Relaxed structures: BaTiO3

In BaTiO3, one Ba atom in 6 (site 1 of 2) was replaced by Na or Sc. All runs used one cell of 30 atoms, in which the atoms and the lattice relaxed.

BaTiO3 (P63/mmc), relaxed in PBEsol:
{"group": "P6_3/mmc", "cell": {"a": 5.687, "c": 13.877}, "sites": [["Ba", "2b", 0, 0, 0.25], ["Ba", "4f", "1/3", "2/3", 0.0974], ["O", "6h", 0.0329, 0.5165, 0.75], ["O", "12k", 0.1652, 0.3304, 0.5807], ["Ti", "2a", 0, 0, 0], ["Ti", "4f", "1/3", "2/3", 0.6537]]}

BaTiO3 (P63/mmc), relaxed in HISS:
{"group": "P6_3/mmc", "cell": {"a": 5.686, "c": 13.859}, "sites": [["Ba", "2b", 0, 0, 0.25], ["Ba", "4f", "1/3", "2/3", 0.0974], ["O", "6h", 0.0382, 0.5191, 0.75], ["O", "12k", 0.1652, 0.3303, 0.5805], ["Ti", "2a", 0, 0, 0], ["Ti", "4f", "1/3", "2/3", 0.6534]]}

Na substituting for Ba (site 1 of 2) in BaTiO3 (P63/mmc), 1 in 6, spin-polarized, relaxed in PBEsol:
{"group": "Amm2", "cell": {"a": 13.827, "b": 5.673, "c": 9.823}, "sites": [["Ba", "2a", 0, 0, 0.9999], ["Ba", "4c", 0.1531, 0, 0.6669], ["Ba", "4c", 0.3514, 0, 0.3336], ["Na", "2b", 0.5, 0, 0.9983], ["O", "2a", 0, 0, 0.4838], ["O", "2b", 0.5, 0, 0.5175], ["O", "4c", 0.1696, 0, 0.1649], ["O", "4c", 0.3305, 0, 0.8337], ["O", "4d", 0, 0.2256, 0.2581], ["O", "4e", 0.5, 0.2239, 0.7417], ["O", "8f", 0.1695, 0.2482, 0.9171], ["O", "8f", 0.3304, 0.2488, 0.0829], ["Ti", "4c", 0.0984, 0, 0.3335], ["Ti", "4c", 0.2542, 0, 0.0007], ["Ti", "4c", 0.4029, 0, 0.667]]}

Na substituting for Ba (site 1 of 2) in BaTiO3 (P63/mmc), 1 in 6, spin-polarized, relaxed in HSE06:
{"group": "Amm2", "cell": {"a": 13.861, "b": 5.691, "c": 9.919}, "sites": [["Ba", "2b", 0.5, 0, 0.9996], ["Ba", "4c", 0.1549, 0, 0.6652], ["Ba", "4c", 0.3488, 0, 0.331], ["Na", "2a", 0, 0, 0.9603], ["O", "2a", 0, 0, 0.4919], ["O", "2b", 0.5, 0, 0.5188], ["O", "4c", 0.1713, 0, 0.1719], ["O", "4c", 0.3277, 0, 0.837], ["O", "4d", 0, 0.2225, 0.2745], ["O", "4e", 0.5, 0.2218, 0.7415], ["O", "8f", 0.1674, 0.2477, 0.9224], ["O", "8f", 0.3304, 0.2498, 0.084], ["Ti", "4c", 0.0989, 0, 0.3246], ["Ti", "4c", 0.2468, 0, 0.9928], ["Ti", "4c", 0.403, 0, 0.6635]]}

Na substituting for Ba (site 1 of 2) in BaTiO3 (P63/mmc), 1 in 6, spin-polarized, relaxed in HISS:
{"group": "Amm2", "cell": {"a": 13.81, "b": 5.671, "c": 9.886}, "sites": [["Ba", "2a", 0, 0, 0.9996], ["Ba", "4c", 0.1511, 0, 0.3315], ["Ba", "4c", 0.3449, 0, 0.6659], ["Na", "2b", 0.5, 0, 0.9582], ["O", "2a", 0, 0, 0.5193], ["O", "2b", 0.5, 0, 0.4945], ["O", "4c", 0.1723, 0, 0.8366], ["O", "4c", 0.3287, 0, 0.1716], ["O", "4d", 0, 0.2213, 0.7411], ["O", "4e", 0.5, 0.2213, 0.2748], ["O", "8f", 0.1697, 0.2498, 0.0837], ["O", "8f", 0.3326, 0.2476, 0.922], ["Ti", "4c", 0.0971, 0, 0.6638], ["Ti", "4c", 0.2534, 0, 0.9932], ["Ti", "4c", 0.401, 0, 0.3242]]}

Sc substituting for Ba (site 1 of 2) in BaTiO3 (P63/mmc), 1 in 6, relaxed in PBEsol (doubtful: the result may have an error that comes from the set-up or the analysis):
{"group": "Amm2", "cell": {"a": 13.733, "b": 5.611, "c": 9.968}, "sites": [["Ba", "2a", 0, 0, 0.0001], ["Ba", "4c", 0.1512, 0, 0.3347], ["Ba", "4c", 0.3449, 0, 0.658], ["O", "2a", 0, 0, 0.5184], ["O", "2b", 0.5, 0, 0.4858], ["O", "4c", 0.1728, 0, 0.835], ["O", "4c", 0.3307, 0, 0.1757], ["O", "4d", 0, 0.2304, 0.7425], ["O", "4e", 0.5, 0.2443, 0.7713], ["O", "8f", 0.1718, 0.2498, 0.0815], ["O", "8f", 0.3417, 0.2368, 0.9244], ["Sc", "2b", 0.5, 0, 0.9175], ["Ti", "4c", 0.0967, 0, 0.6686], ["Ti", "4c", 0.2522, 0, 0.0038], ["Ti", "4c", 0.4029, 0, 0.3376]]}

Sc substituting for Ba (site 1 of 2) in BaTiO3 (P63/mmc), 1 in 6, relaxed in r2SCAN (doubtful: the result may have an error that comes from the set-up or the analysis):
{"group": "Amm2", "cell": {"a": 13.812, "b": 5.647, "c": 10.033}, "sites": [["Ba", "2a", 0, 0, 0], ["Ba", "4c", 0.1518, 0, 0.3347], ["Ba", "4c", 0.345, 0, 0.6583], ["O", "2a", 0, 0, 0.5198], ["O", "2b", 0.5, 0, 0.4844], ["O", "4c", 0.1727, 0, 0.835], ["O", "4c", 0.3316, 0, 0.1751], ["O", "4d", 0, 0.2281, 0.7418], ["O", "4e", 0.5, 0.245, 0.7727], ["O", "8f", 0.172, 0.2495, 0.0819], ["O", "8f", 0.3412, 0.2372, 0.9238], ["Sc", "2b", 0.5, 0, 0.9175], ["Ti", "4c", 0.0969, 0, 0.6685], ["Ti", "4c", 0.2524, 0, 0.0038], ["Ti", "4c", 0.4028, 0, 0.3377]]}

Sc substituting for Ba (site 1 of 2) in BaTiO3 (P63/mmc), 1 in 6, relaxed in HSE06 (doubtful: the result may have an error that comes from the set-up or the analysis):
{"group": "Amm2", "cell": {"a": 13.743, "b": 5.635, "c": 9.992}, "sites": [["Ba", "2b", 0.5, 0, 0], ["Ba", "4c", 0.1547, 0, 0.6583], ["Ba", "4c", 0.3479, 0, 0.3344], ["O", "2a", 0, 0, 0.4848], ["O", "2b", 0.5, 0, 0.5211], ["O", "4c", 0.1681, 0, 0.1736], ["O", "4c", 0.3272, 0, 0.8348], ["O", "4d", 0, 0.2435, 0.7727], ["O", "4e", 0.5, 0.2259, 0.7413], ["O", "8f", 0.1592, 0.2371, 0.9244], ["O", "8f", 0.328, 0.2497, 0.0822], ["Sc", "2a", 0, 0, 0.9183], ["Ti", "4c", 0.0954, 0, 0.3372], ["Ti", "4c", 0.2453, 0, 0.004], ["Ti", "4c", 0.4022, 0, 0.6684]]}
